Relaxed structures from a DFT study of Sr on Zr's site in ZrO2 (P21/c)

They can include metastable forms and reference structures, such as a clean host or a free molecule. Learned potentials proposed many of the starting structures, and made any amorphous part.

A periodic cell (O48SrZr23, charge +2), relaxed in HSE06:
72
Lattice="6.0144 -5.2253 -5.2696 6.0144 5.2253 -5.2696 3.4302 0 10.5104" pbc="T T T"
O 8.653 1.001 -7.163
Zr 10.245 -0.354 -6.888
Zr 7.374 -2.778 -6.275
O 9.037 -1.624 -6.06
O 11.035 1.255 -5.701
O 6.09 3.792 -5.31
O 11.386 -1.258 -5.15
O 6.162 -1.256 -5.147
O 8.136 -3.334 -4.502
O 8.059 1.739 -4.49
Zr 9.917 2.497 -4.54
Zr 9.816 -2.356 -4.139
O 5.499 -4.057 -3.815
Zr 12.135 0.177 -3.769
Zr 6.892 0.197 -3.741
O 8.626 -0.842 -3.419
O 10.56 1.386 -2.877
O 5.321 1.221 -2.765
O 5.738 -1.499 -2.515
O 10.958 -1.293 -2.51
O 5.725 3.724 -2.519
O 7.66 0.89 -1.853
O 12.807 0.862 -1.84
O 2.542 0.952 -1.778
O 7.685 -4.326 -1.744
Zr 9.412 -0.169 -1.557
Zr 14.497 -0.311 -1.542
Zr 4.253 -0.214 -1.502
Zr 6.694 -2.737 -1.086
Zr 11.645 2.329 -1.124
Zr 6.481 2.376 -1.104
O 8.172 3.551 -0.814
O 8.283 -1.651 -0.738
O 2.885 -1.551 -0.628
O 10.043 1.316 -0.188
O 4.907 1.28 -0.096
O 5.396 -1.296 0.095
O 10.529 -1.229 0.153
O 12.336 1.748 0.724
O 7.257 1.735 0.777
O 7.235 -3.447 0.852
Zr 8.984 2.827 1.064
Zr 8.977 -2.33 1.214
Sr 1.454 -0.239 1.384
Zr 11.217 0.225 1.516
Zr 6.04 0.31 1.512
O 12.863 -0.952 1.807
O 7.709 -0.865 1.84
O 7.776 4.316 1.833
O 3.652 -1.171 2.16
O 9.64 1.343 2.476
O 4.425 1.387 2.587
O 9.594 -3.851 2.677
O 10.074 3.876 2.718
O 10.08 -1.289 2.77
O 4.918 -1.167 2.843
O 6.794 0.966 3.378
Zr 8.481 -0.174 3.701
Zr 3.353 -0.067 4.014
Zr 10.692 2.384 4.088
Zr 5.573 2.43 4.189
O 7.223 -1.634 4.438
O 7.214 3.526 4.47
O 9.197 1.236 5.104
O 9.038 -3.959 5.246
O 4.008 1.36 5.308
O 4.485 -1.202 5.441
O 6.384 1.653 6.034
Zr 7.972 -2.261 6.293
Zr 8.069 2.776 6.326
Zr 5.158 0.268 6.905
O 6.808 -0.911 7.209

A periodic cell (O48SrZr23, charge +1, net moment 1 μB), relaxed in HSE06:
72
Lattice="6.0144 -5.2253 -5.2696 6.0144 5.2253 -5.2696 3.4302 0 10.5104" pbc="T T T"
O 8.444 0.8 -7.03
Zr 10.165 -0.268 -6.79
Zr 7.302 2.405 -6.367
O 8.999 -1.806 -5.943
O 10.904 1.255 -5.326
O 6.103 3.772 -5.293
O 6.261 -1.33 -5.151
O 11.431 -1.227 -5.135
O 8.068 1.857 -4.364
Zr 9.923 2.687 -4.274
Zr 10.018 -2.294 -4.145
Zr 6.92 0.174 -3.752
Zr 12.125 0.239 -3.705
O 8.649 -0.965 -3.43
O 5.355 1.231 -2.787
O 10.53 1.336 -2.749
O 5.154 -3.814 -2.597
O 5.858 -1.35 -2.544
O 11.01 -1.287 -2.508
O 5.591 3.68 -2.421
O 7.699 0.86 -1.863
O 7.791 -4.264 -1.754
O 2.519 0.899 -1.808
O 12.855 0.926 -1.839
Zr 4.264 -0.23 -1.542
Zr 9.397 -0.226 -1.531
Zr 14.554 -0.234 -1.549
Zr 6.489 -2.843 -1.132
Zr 6.527 2.34 -1.135
O 8.219 3.538 -0.929
O 3.045 -1.751 -0.787
O 8.2 -1.701 -0.797
O 5.004 1.284 -0.141
O 10.061 1.291 -0.146
O 5.406 -1.291 0.076
O 10.511 -1.251 0.117
O 7.217 -3.468 0.802
O 2.625 1.221 0.824
O 7.266 1.738 0.794
O 12.381 1.714 0.774
Zr 8.922 -2.365 1.075
O 3.084 0.052 1.138
Zr 8.973 2.823 1.071
Zr 6.034 0.232 1.514
Zr 11.194 0.233 1.511
Sr 0.732 0.043 1.595
O 7.709 -0.896 1.836
O 12.867 -0.918 1.838
O 7.802 4.341 1.817
O 9.639 -3.879 2.461
O 9.613 1.359 2.481
O 4.55 1.438 2.566
O 4.713 -1.32 2.663
O 10.044 -1.348 2.714
O 10.12 3.885 2.712
O 6.802 0.886 3.423
Zr 8.484 -0.219 3.733
Zr 3.428 -0.098 3.861
Zr 10.681 -2.795 4.026
Zr 5.604 -2.825 4.152
Zr 5.639 2.425 4.178
O 7.289 -1.694 4.473
O 7.25 3.558 4.471
O 9.232 -3.884 5.043
O 9.22 1.19 5.136
O 4.071 1.29 5.194
O 4.523 -1.249 5.375
O 6.39 1.677 6.044
Zr 8.105 -2.423 6.373
Zr 8.06 2.757 6.352
Zr 5.208 0.194 6.826
O 6.916 -0.923 7.119

A periodic cell (O48SrZr23), relaxed in HSE06:
72
Lattice="6.0144 -5.2253 -5.2696 6.0144 5.2253 -5.2696 3.4302 0 10.5104" pbc="T T T"
O 8.457 0.773 -7.053
Zr 10.208 -0.251 -6.781
Zr 7.319 2.385 -6.402
O 8.985 -1.9 -5.912
O 10.945 1.236 -5.4
O 6.307 -1.313 -5.164
O 11.372 -1.277 -5.121
O 8.051 1.814 -4.463
Zr 9.855 2.785 -4.227
Zr 9.891 -2.34 -4.063
Zr 6.915 0.23 -3.774
Zr 12.089 0.247 -3.788
O 8.712 -0.749 -3.51
O 7.98 -3.151 -3.016
O 5.321 1.3 -2.77
O 10.536 1.355 -2.779
O 5.213 -3.831 -2.646
O 5.804 -1.286 -2.562
O 10.955 -1.331 -2.524
O 5.656 3.769 -2.454
O 7.949 -4.12 -1.924
O 7.677 0.939 -1.877
O 12.889 0.927 -1.93
O 2.447 0.854 -1.753
Zr 14.553 -0.252 -1.6
Zr 4.208 -0.217 -1.552
Zr 9.382 -0.169 -1.561
Zr 6.455 -2.771 -1.209
Zr 6.448 2.372 -1.124
O 3.05 -1.774 -0.861
O 8.172 3.596 -0.865
O 8.162 -1.621 -0.818
O 10.09 1.285 -0.166
O 4.877 1.264 -0.109
O 5.405 -1.292 0.047
O 10.508 -1.269 0.083
O 7.279 -3.558 0.647
O 7.263 1.706 0.739
O 12.447 1.67 0.771
Zr 8.932 -2.389 0.996
Zr 8.961 2.832 1.038
Sr 0.92 0.048 1.44
Zr 6.075 0.199 1.483
Zr 11.206 0.213 1.49
O 7.765 -0.914 1.804
O 2.997 -0.847 1.797
O 7.749 4.287 1.815
O 12.85 -0.957 1.867
O 9.633 -3.882 2.388
O 4.575 1.348 2.496
O 9.635 1.352 2.452
O 10.063 -1.342 2.67
O 10.106 3.882 2.657
O 5.161 -1.358 2.786
O 6.864 0.922 3.39
Zr 3.57 -0.305 3.69
Zr 8.508 -0.217 3.707
Zr 10.668 -2.766 3.97
Zr 5.698 -2.862 4.144
Zr 5.633 2.396 4.15
O 7.377 -1.716 4.479
O 7.212 3.596 4.481
O 9.258 -3.872 4.986
O 4.101 1.236 5.094
O 9.191 1.196 5.117
O 9.524 3.766 5.156
O 4.549 -1.305 5.347
O 6.383 1.695 6.048
Zr 8.06 2.802 6.336
Zr 8.151 -2.418 6.364
Zr 5.191 0.187 6.76
O 6.902 -0.902 7.071

A periodic cell (O48SrZr23, charge -2), relaxed in HSE06:
72
Lattice="6.0144 -5.2253 -5.2696 6.0144 5.2253 -5.2696 3.4302 0 10.5104" pbc="T T T"
O 8.498 0.847 -7.087
Zr 10.277 -0.201 -6.825
Zr 7.366 -2.822 -6.36
Zr 7.33 2.396 -6.378
O 9.098 -1.698 -6.138
O 10.952 1.237 -5.357
O 6.122 3.803 -5.322
O 6.255 -1.257 -5.155
O 11.424 -1.264 -5.144
O 8.134 -3.283 -4.52
O 8.085 1.763 -4.46
Zr 9.822 -2.368 -4.203
Zr 9.867 2.813 -4.168
Zr 6.917 0.219 -3.751
Zr 12.068 0.22 -3.74
O 8.679 -0.811 -3.461
O 5.339 1.283 -2.781
O 10.496 1.35 -2.746
O 5.213 -3.783 -2.642
O 5.862 -1.332 -2.528
O 10.96 -1.328 -2.516
O 5.673 3.739 -2.465
O 2.527 0.862 -1.824
O 7.67 0.883 -1.829
O 12.807 0.861 -1.834
O 7.741 -4.323 -1.626
Zr 14.551 -0.222 -1.561
Zr 4.258 -0.243 -1.55
Zr 9.393 -0.211 -1.54
Zr 6.496 -2.861 -1.109
Zr 6.464 2.374 -1.107
O 3.051 -1.738 -0.811
O 8.219 -1.716 -0.813
O 8.204 3.465 -0.816
O 4.917 1.255 -0.134
O 10.068 1.274 -0.131
O 5.392 -1.273 0.097
O 10.532 -1.259 0.108
O 7.233 1.735 0.815
O 12.382 1.758 0.802
O 7.209 -3.43 0.876
Zr 8.968 -2.391 1.088
Zr 8.959 2.829 1.074
Sr 0.913 0.135 1.491
Zr 6.048 0.204 1.535
Zr 11.214 0.226 1.511
O 12.935 -0.843 1.746
O 7.808 -0.847 1.797
O 7.786 4.357 1.797
O 2.883 -0.936 1.903
O 9.659 -3.892 2.454
O 4.503 1.358 2.5
O 9.627 1.357 2.49
O 10.102 -1.344 2.725
O 10.124 3.883 2.683
O 5.124 -1.355 2.774
O 6.823 0.891 3.429
Zr 3.394 -0.227 3.74
Zr 8.535 -0.227 3.717
Zr 5.611 2.397 4.14
Zr 5.652 -2.829 4.154
O 7.258 3.522 4.424
O 7.352 -1.713 4.451
O 9.113 -3.874 4.992
O 9.201 1.226 5.118
O 4.083 1.28 5.148
O 4.515 -1.266 5.363
O 6.387 1.721 6.053
Zr 8.085 2.819 6.326
Zr 8.146 -2.424 6.353
Zr 5.201 0.209 6.777
O 6.932 -0.897 7.071

A periodic cell (O48SrZr23, charge -1, net moment 1 μB), relaxed in HSE06:
72
Lattice="6.0144 -5.2253 -5.2696 6.0144 5.2253 -5.2696 3.4302 0 10.5104" pbc="T T T"
O 8.495 0.84 -7.069
Zr 10.28 -0.22 -6.853
Zr 7.362 -2.811 -6.352
Zr 7.303 2.395 -6.394
O 9.113 -1.726 -6.158
O 10.944 1.23 -5.371
O 6.126 3.809 -5.321
O 6.224 -1.263 -5.162
O 11.431 -1.257 -5.163
O 8.108 -3.241 -4.48
O 8.043 1.837 -4.407
Zr 9.885 2.685 -4.272
Zr 9.82 -2.353 -4.2
Zr 6.898 0.203 -3.746
Zr 12.085 0.201 -3.737
O 8.697 -0.756 -3.497
O 5.328 1.277 -2.77
O 5.251 -3.807 -2.657
O 10.507 1.361 -2.748
O 5.869 -1.342 -2.545
O 10.963 -1.305 -2.521
O 5.697 3.735 -2.491
O 2.513 0.836 -1.781
O 7.642 0.849 -1.806
O 12.803 0.851 -1.822
O 7.72 -4.376 -1.601
Zr 14.559 -0.213 -1.558
Zr 4.262 -0.248 -1.546
Zr 9.383 -0.206 -1.545
Zr 6.507 -2.847 -1.121
Zr 6.466 2.378 -1.111
O 8.233 3.451 -0.861
O 3.043 -1.761 -0.816
O 8.244 -1.756 -0.846
O 4.91 1.256 -0.122
O 10.057 1.268 -0.126
O 5.404 -1.29 0.071
O 10.522 -1.258 0.115
O 12.371 1.743 0.797
O 7.216 1.762 0.823
O 7.192 -3.42 0.875
Zr 8.95 -2.384 1.105
Zr 8.959 2.821 1.074
Sr 1 0.095 1.486
Zr 6.019 0.243 1.516
Zr 11.199 0.208 1.526
O 12.933 -0.847 1.741
O 7.762 -0.843 1.788
O 7.808 4.378 1.772
O 3.164 -0.821 1.856
O 9.658 -3.884 2.475
O 4.493 1.404 2.535
O 9.609 1.352 2.49
O 4.982 -1.307 2.748
O 10.075 -1.337 2.73
O 10.117 3.873 2.689
O 6.784 0.874 3.432
Zr 8.5 -0.226 3.716
Zr 3.395 -0.155 3.864
Zr 5.609 2.423 4.147
Zr 5.639 -2.864 4.182
O 7.309 -1.725 4.429
O 7.273 3.509 4.406
O 9.124 -3.891 5.018
O 9.2 1.221 5.12
O 4.073 1.294 5.189
O 4.523 -1.257 5.385
O 6.382 1.723 6.064
Zr 8.086 2.807 6.322
Zr 8.146 -2.444 6.351
Zr 5.218 0.21 6.812
O 6.938 -0.905 7.081

A periodic cell (O48SrZr23, charge +2), relaxed in DD-RSH-CAM:
72
Lattice="6.0144 -5.2253 -5.2696 6.0144 5.2253 -5.2696 3.4302 0 10.5104" pbc="T T T"
O 8.656 1.004 -7.188
Zr 10.226 -0.357 -6.87
Zr 7.379 -2.783 -6.282
O 9.011 -1.596 -6.027
O 11.034 1.263 -5.704
O 6.085 3.777 -5.305
O 6.153 -1.258 -5.144
O 11.363 -1.258 -5.133
O 8.161 -3.364 -4.538
O 8.088 1.693 -4.532
Zr 9.922 2.503 -4.535
Zr 9.808 -2.359 -4.13
O 5.506 -4.044 -3.858
Zr 6.899 0.198 -3.751
Zr 12.139 0.172 -3.763
O 8.598 -0.884 -3.379
O 10.582 1.383 -2.889
O 5.334 1.21 -2.775
O 5.722 -1.507 -2.506
O 10.941 -1.289 -2.493
O 5.703 3.717 -2.502
O 7.683 0.927 -1.887
O 12.826 0.875 -1.858
O 7.709 -4.286 -1.762
O 2.562 0.972 -1.806
Zr 4.248 -0.217 -1.503
Zr 9.402 -0.17 -1.549
Zr 6.696 -2.729 -1.078
Zr 6.485 2.372 -1.101
O 8.145 3.586 -0.783
O 8.254 -1.614 -0.701
O 2.882 -1.547 -0.616
O 10.057 1.324 -0.202
O 4.927 1.279 -0.106
O 5.384 -1.294 0.104
O 10.512 -1.228 0.164
O 12.348 1.733 0.701
O 7.252 -3.474 0.832
O 7.278 1.708 0.751
Zr 8.98 2.829 1.066
Zr 8.975 -2.329 1.216
Sr 1.436 -0.235 1.392
Zr 11.225 0.224 1.512
Zr 6.051 0.312 1.514
O 12.851 -0.97 1.834
O 7.692 -0.89 1.87
O 7.751 4.279 1.869
O 3.641 -1.188 2.187
O 9.658 1.343 2.464
O 4.449 1.387 2.575
O 9.613 -3.857 2.661
O 10.066 3.879 2.724
O 10.064 -1.29 2.776
O 4.908 -1.162 2.852
O 6.813 0.991 3.359
Zr 8.479 -0.174 3.704
Zr 8.483 4.906 3.73
Zr 3.348 -0.061 4.016
Zr 5.643 -2.9 4.14
Zr 10.698 2.38 4.084
Zr 5.585 2.433 4.187
O 7.208 -1.613 4.459
O 7.198 3.554 4.505
O 9.21 1.234 5.095
O 9.052 -3.946 5.212
O 4.022 1.369 5.292
O 4.46 -1.193 5.45
O 6.397 1.639 6.014
Zr 7.967 -2.256 6.289
Zr 8.061 2.775 6.332
Zr 5.165 0.269 6.9
O 6.797 -0.923 7.222

A periodic cell (O48SrZr23, charge +1, net moment 1 μB), relaxed in DD-RSH-CAM:
72
Lattice="6.0144 -5.2253 -5.2696 6.0144 5.2253 -5.2696 3.4302 0 10.5104" pbc="T T T"
O 8.463 0.821 -7.052
Zr 10.167 -0.272 -6.796
Zr 7.307 2.401 -6.366
O 8.991 -1.784 -5.925
O 10.924 1.252 -5.339
O 6.085 3.752 -5.292
O 6.248 -1.342 -5.137
O 11.423 -1.23 -5.124
O 8.084 1.831 -4.383
Zr 9.934 2.67 -4.285
Zr 10.015 -2.281 -4.136
Zr 6.919 0.169 -3.746
Zr 12.134 0.24 -3.706
O 8.643 -0.972 -3.411
O 5.365 1.224 -2.793
O 10.549 1.338 -2.757
O 5.172 -3.816 -2.61
O 5.845 -1.351 -2.531
O 10.996 -1.28 -2.497
O 5.584 3.677 -2.416
O 7.707 0.871 -1.876
O 12.873 0.945 -1.862
O 7.803 -4.261 -1.772
O 2.533 0.916 -1.818
Zr 4.261 -0.234 -1.535
Zr 9.394 -0.225 -1.527
Zr 14.548 -0.242 -1.543
Zr 6.499 -2.847 -1.135
Zr 6.525 2.336 -1.135
O 8.21 3.546 -0.91
O 3.03 -1.734 -0.755
O 8.192 -1.689 -0.782
O 10.074 1.292 -0.152
O 5.009 1.291 -0.149
O 5.395 -1.291 0.083
O 10.494 -1.254 0.13
O 7.237 -3.491 0.777
O 2.607 1.267 0.84
O 7.279 1.72 0.774
O 12.392 1.692 0.753
Zr 8.92 -2.366 1.079
O 3.073 0.101 1.096
Zr 8.97 2.822 1.074
Zr 6.036 0.238 1.511
Zr 11.2 0.229 1.514
Sr 0.735 0.031 1.584
O 7.79 4.322 1.836
O 7.691 -0.917 1.855
O 12.852 -0.941 1.859
O 9.659 -3.879 2.451
O 9.631 1.358 2.471
O 4.564 1.437 2.554
O 4.672 -1.31 2.659
O 10.026 -1.343 2.727
O 10.111 3.889 2.72
O 6.816 0.907 3.401
Zr 8.474 -0.223 3.733
Zr 3.421 -0.098 3.872
Zr 10.686 -2.789 4.02
Zr 5.611 -2.83 4.155
Zr 5.639 2.423 4.177
O 7.274 -1.674 4.496
O 7.23 3.576 4.495
O 9.246 -3.884 5.026
O 9.237 1.178 5.125
O 4.085 1.291 5.183
O 4.51 -1.255 5.384
O 6.402 1.659 6.023
Zr 8.096 -2.425 6.377
Zr 8.055 2.755 6.354
Zr 5.211 0.193 6.825
O 6.902 -0.94 7.146

A periodic cell (O48SrZr23), relaxed in DD-RSH-CAM:
72
Lattice="6.0144 -5.2253 -5.2696 6.0144 5.2253 -5.2696 3.4302 0 10.5104" pbc="T T T"
O 8.476 0.802 -7.084
Zr 10.203 -0.252 -6.778
Zr 7.321 2.385 -6.403
O 8.977 -1.888 -5.897
O 10.96 1.24 -5.408
O 6.288 -1.314 -5.157
O 11.36 -1.272 -5.11
O 8.071 1.78 -4.497
Zr 9.85 2.783 -4.226
Zr 9.885 -2.334 -4.055
Zr 6.92 0.23 -3.777
Zr 12.098 0.251 -3.792
O 8.706 -0.753 -3.487
O 7.996 -3.164 -3.03
O 5.338 1.299 -2.783
O 10.556 1.353 -2.792
O 5.225 -3.824 -2.647
O 5.795 -1.286 -2.552
O 10.94 -1.331 -2.512
O 5.638 3.766 -2.442
O 12.906 0.95 -1.955
O 7.961 -4.097 -1.934
O 7.689 0.962 -1.9
O 2.468 0.882 -1.784
Zr 14.545 -0.256 -1.596
Zr 4.207 -0.219 -1.554
Zr 9.376 -0.166 -1.56
Zr 6.456 -2.773 -1.207
Zr 6.453 2.369 -1.124
O 3.031 -1.741 -0.832
O 8.149 -1.609 -0.809
O 8.163 3.601 -0.835
O 10.109 1.286 -0.179
O 4.895 1.263 -0.121
O 5.388 -1.297 0.059
O 10.49 -1.271 0.093
O 7.293 -3.574 0.623
O 12.465 1.649 0.744
O 7.277 1.684 0.719
Zr 8.927 -2.385 0.996
Zr 8.958 2.833 1.042
Sr 0.911 0.042 1.449
Zr 6.079 0.201 1.484
Zr 11.214 0.216 1.485
O 2.961 -0.892 1.841
O 7.751 -0.935 1.824
O 7.735 4.267 1.84
O 12.834 -0.981 1.889
O 9.65 -3.876 2.375
O 9.653 1.351 2.438
O 4.584 1.344 2.485
O 10.049 -1.337 2.682
O 10.09 3.889 2.669
O 5.146 -1.347 2.803
O 6.88 0.944 3.363
Zr 3.557 -0.306 3.699
Zr 8.5 -0.219 3.708
Zr 10.673 -2.763 3.965
Zr 5.703 -2.859 4.139
Zr 5.637 2.393 4.144
O 7.362 -1.695 4.501
O 7.195 3.615 4.504
O 9.275 -3.873 4.972
O 4.119 1.238 5.084
O 9.21 1.194 5.101
O 9.506 3.756 5.166
O 4.532 -1.303 5.361
O 6.402 1.667 6.016
Zr 8.049 2.8 6.337
Zr 8.148 -2.414 6.365
Zr 5.195 0.189 6.759
O 6.892 -0.922 7.093

A periodic cell (O48SrZr23, charge -2), relaxed in DD-RSH-CAM:
72
Lattice="6.0144 -5.2253 -5.2696 6.0144 5.2253 -5.2696 3.4302 0 10.5104" pbc="T T T"
O 8.516 0.882 -7.121
Zr 10.269 -0.197 -6.824
Zr 7.375 -2.82 -6.365
Zr 7.331 2.393 -6.38
O 9.079 -1.653 -6.106
O 10.972 1.238 -5.368
O 6.102 3.791 -5.315
O 6.24 -1.267 -5.136
O 11.411 -1.265 -5.133
O 8.166 -3.318 -4.56
O 8.102 1.73 -4.492
Zr 9.821 -2.36 -4.203
Zr 9.863 2.807 -4.17
Zr 6.92 0.218 -3.752
Zr 12.072 0.223 -3.742
O 8.656 -0.846 -3.429
O 5.354 1.281 -2.795
O 10.513 1.346 -2.761
O 5.229 -3.783 -2.649
O 5.844 -1.326 -2.512
O 10.944 -1.325 -2.501
O 5.658 3.739 -2.455
O 2.546 0.894 -1.856
O 7.687 0.913 -1.859
O 12.825 0.891 -1.862
O 7.766 -4.286 -1.659
Zr 14.541 -0.226 -1.564
Zr 4.251 -0.245 -1.548
Zr 9.388 -0.211 -1.538
Zr 6.502 -2.859 -1.106
Zr 6.47 2.371 -1.107
O 3.027 -1.705 -0.78
O 8.2 -1.685 -0.783
O 8.182 3.496 -0.785
O 4.934 1.258 -0.15
O 10.084 1.28 -0.147
O 5.371 -1.273 0.114
O 10.515 -1.26 0.122
O 7.231 -3.459 0.848
O 7.253 1.704 0.786
O 12.403 1.728 0.771
Zr 8.965 -2.386 1.09
Zr 8.954 2.831 1.075
Sr 0.924 0.128 1.486
Zr 6.056 0.206 1.535
Zr 11.216 0.233 1.507
O 7.791 -0.878 1.829
O 12.916 -0.869 1.773
O 7.765 4.326 1.826
O 2.856 -0.989 1.945
O 9.674 -3.893 2.439
O 4.52 1.353 2.484
O 9.641 1.356 2.476
O 10.087 -1.338 2.74
O 10.106 3.889 2.697
O 5.11 -1.345 2.789
O 6.842 0.919 3.401
Zr 3.389 -0.23 3.747
Zr 8.53 -0.232 3.723
Zr 5.657 -2.827 4.15
Zr 5.617 2.395 4.135
O 7.336 -1.688 4.479
O 7.237 3.551 4.454
O 9.132 -3.873 4.979
O 9.22 1.222 5.104
O 4.102 1.284 5.135
O 4.497 -1.268 5.377
O 6.405 1.689 6.021
Zr 8.071 2.815 6.327
Zr 8.136 -2.419 6.358
Zr 5.204 0.211 6.776
O 6.913 -0.923 7.101

A periodic cell (O48SrZr23, charge -1, net moment 1 μB), relaxed in DD-RSH-CAM:
72
Lattice="6.0144 -5.2253 -5.2696 6.0144 5.2253 -5.2696 3.4302 0 10.5104" pbc="T T T"
O 8.51 0.87 -7.1
Zr 10.273 -0.217 -6.853
Zr 7.367 -2.811 -6.354
Zr 7.305 2.392 -6.394
O 9.095 -1.685 -6.128
O 10.96 1.234 -5.379
O 6.11 3.797 -5.313
O 6.211 -1.269 -5.145
O 11.417 -1.259 -5.15
O 8.133 -3.273 -4.515
O 8.068 1.797 -4.443
Zr 9.89 2.679 -4.28
Zr 9.816 -2.349 -4.2
Zr 6.9 0.204 -3.745
Zr 12.091 0.201 -3.736
O 8.675 -0.792 -3.464
O 5.342 1.275 -2.781
O 10.525 1.355 -2.765
O 5.257 -3.802 -2.66
O 5.854 -1.335 -2.531
O 10.949 -1.303 -2.507
O 5.682 3.735 -2.479
O 2.533 0.867 -1.814
O 7.66 0.881 -1.834
O 12.819 0.877 -1.847
O 7.745 -4.339 -1.635
Zr 14.553 -0.217 -1.555
Zr 4.257 -0.25 -1.544
Zr 9.379 -0.206 -1.543
Zr 6.515 -2.846 -1.122
Zr 6.469 2.375 -1.11
O 3.025 -1.733 -0.789
O 8.226 -1.724 -0.816
O 8.211 3.483 -0.829
O 4.928 1.255 -0.133
O 10.073 1.275 -0.142
O 5.388 -1.295 0.082
O 10.508 -1.26 0.128
O 7.213 -3.451 0.848
O 7.234 1.731 0.798
O 12.387 1.718 0.768
Zr 8.948 -2.381 1.106
Zr 8.954 2.822 1.077
Sr 0.988 0.098 1.485
Zr 6.024 0.24 1.52
Zr 11.202 0.213 1.521
O 7.747 -0.873 1.819
O 12.916 -0.871 1.766
O 7.788 4.347 1.804
O 3.134 -0.859 1.884
O 9.672 -3.886 2.46
O 4.511 1.401 2.519
O 9.625 1.351 2.477
O 10.062 -1.334 2.742
O 10.102 3.877 2.703
O 4.964 -1.301 2.759
O 6.806 0.901 3.406
Zr 8.497 -0.231 3.721
Zr 3.392 -0.155 3.869
Zr 5.616 2.42 4.142
Zr 5.644 -2.86 4.175
O 7.253 3.536 4.437
O 7.295 -1.7 4.458
O 9.136 -3.887 5.004
O 9.218 1.218 5.107
O 4.089 1.297 5.175
O 4.504 -1.256 5.399
O 6.4 1.695 6.034
Zr 8.078 2.807 6.324
Zr 8.14 -2.441 6.355
Zr 5.222 0.212 6.811
O 6.922 -0.928 7.108

A periodic cell (O48SrZr23, charge +1, atomic moments summing to 0.9 μB), relaxed in r2SCAN:
72
Lattice="6.0144 -5.2253 -5.2696 6.0144 5.2253 -5.2696 3.4302 0 10.5104" pbc="T T T"
O 8.431 0.789 -6.996
Zr 10.179 -0.26 -6.783
Zr 7.29 2.406 -6.374
O 9.008 -1.804 -5.952
O 10.883 1.254 -5.321
O 6.105 3.785 -5.297
O 6.277 -1.328 -5.151
O 11.454 -1.229 -5.15
O 8.034 1.906 -4.323
Zr 9.906 2.709 -4.252
Zr 10.019 -2.308 -4.153
Zr 6.92 0.177 -3.753
Zr 12.113 0.239 -3.713
O 8.652 -0.959 -3.45
O 5.348 1.236 -2.784
O 10.505 1.341 -2.742
O 5.153 -3.821 -2.601
O 5.868 -1.355 -2.545
O 11.021 -1.293 -2.514
O 5.6 3.687 -2.428
O 7.783 -4.27 -1.761
O 7.687 0.831 -1.841
O 2.52 0.886 -1.787
O 12.845 0.921 -1.829
Zr 4.275 -0.22 -1.53
Zr 9.404 -0.231 -1.528
Zr 14.554 -0.226 -1.547
Zr 6.48 -2.842 -1.13
Zr 6.529 2.346 -1.144
O 8.242 3.517 -0.964
O 3.044 -1.757 -0.798
O 8.212 -1.725 -0.813
O 5 1.297 -0.146
O 10.05 1.284 -0.138
O 5.415 -1.283 0.076
O 10.52 -1.256 0.118
O 7.206 -3.456 0.812
O 2.625 1.224 0.807
O 12.366 1.73 0.796
O 7.257 1.756 0.808
Zr 8.931 -2.377 1.084
O 3.104 0.024 1.094
Zr 8.977 2.823 1.071
Zr 6.032 0.23 1.509
Zr 11.189 0.226 1.516
Sr 0.752 0.033 1.592
O 7.719 -0.888 1.822
O 12.873 -0.906 1.831
O 7.812 4.361 1.791
O 9.633 -3.889 2.47
O 9.598 1.354 2.488
O 4.527 1.426 2.565
O 4.735 -1.316 2.659
O 10.058 -1.35 2.714
O 10.13 3.877 2.703
O 6.786 0.872 3.44
Zr 8.492 -0.221 3.734
Zr 3.433 -0.095 3.846
Zr 10.693 -2.801 4.04
Zr 5.599 -2.821 4.151
Zr 5.63 2.424 4.179
O 7.297 -1.702 4.466
O 7.25 3.558 4.461
O 9.222 -3.886 5.058
O 9.204 1.194 5.141
O 4.06 1.288 5.201
O 4.539 -1.252 5.362
O 6.378 1.692 6.063
Zr 8.107 -2.428 6.377
Zr 8.064 2.765 6.355
Zr 5.204 0.187 6.815
O 6.925 -0.909 7.111

A periodic cell (O48SrZr23, charge +1, atomic moments summing to 0.9 μB), relaxed in r2SCAN:
72
Lattice="6.0144 -5.2253 -5.2696 6.0144 5.2253 -5.2696 3.4302 0 10.5104" pbc="T T T"
O 8.429 0.789 -6.996
Zr 10.181 -0.258 -6.782
Zr 7.292 2.404 -6.371
O 9.01 -1.805 -5.959
O 10.89 1.252 -5.322
O 6.103 3.781 -5.303
O 6.28 -1.331 -5.148
O 11.46 -1.226 -5.149
O 8.034 1.915 -4.31
Zr 9.912 2.698 -4.258
Zr 10.026 -2.3 -4.154
Zr 6.92 0.173 -3.747
Zr 12.12 0.24 -3.712
O 8.663 -0.947 -3.456
O 5.347 1.232 -2.781
O 10.508 1.341 -2.741
O 5.151 -3.82 -2.597
O 5.87 -1.357 -2.542
O 11.026 -1.294 -2.517
O 5.593 3.681 -2.425
O 7.68 0.821 -1.828
O 2.514 0.882 -1.783
O 12.84 0.911 -1.819
O 7.776 -4.293 -1.736
Zr 4.269 -0.219 -1.528
Zr 9.405 -0.229 -1.529
Zr 14.557 -0.226 -1.546
Zr 6.487 -2.842 -1.13
Zr 6.529 2.347 -1.143
O 8.248 3.508 -0.963
O 3.055 -1.774 -0.808
O 8.227 -1.738 -0.822
O 4.995 1.307 -0.144
O 10.047 1.282 -0.134
O 5.416 -1.277 0.074
O 10.525 -1.257 0.114
O 7.199 -3.439 0.826
O 2.594 1.26 0.82
O 12.361 1.736 0.801
O 7.248 1.768 0.821
O 3.084 0.043 1.016
Zr 8.935 -2.375 1.084
Zr 8.977 2.821 1.072
Zr 6.032 0.228 1.512
Zr 11.188 0.224 1.516
Sr 0.745 0.029 1.597
O 7.729 -0.874 1.813
O 12.878 -0.898 1.821
O 7.825 4.376 1.781
O 9.631 -3.887 2.473
O 9.594 1.354 2.493
O 4.717 -1.312 2.648
O 4.516 1.42 2.562
O 10.06 -1.35 2.713
O 10.134 3.872 2.702
O 6.774 0.854 3.449
Zr 8.493 -0.223 3.735
Zr 3.435 -0.095 3.859
Zr 10.692 -2.801 4.039
Zr 5.597 -2.823 4.157
Zr 5.631 2.422 4.175
O 7.258 3.54 4.446
O 7.304 -1.715 4.455
O 9.222 -3.884 5.058
O 9.207 1.189 5.142
O 4.06 1.288 5.207
O 4.544 -1.251 5.365
O 6.371 1.702 6.068
Zr 8.11 -2.429 6.38
Zr 8.066 2.76 6.352
Zr 5.208 0.189 6.821
O 6.931 -0.901 7.105
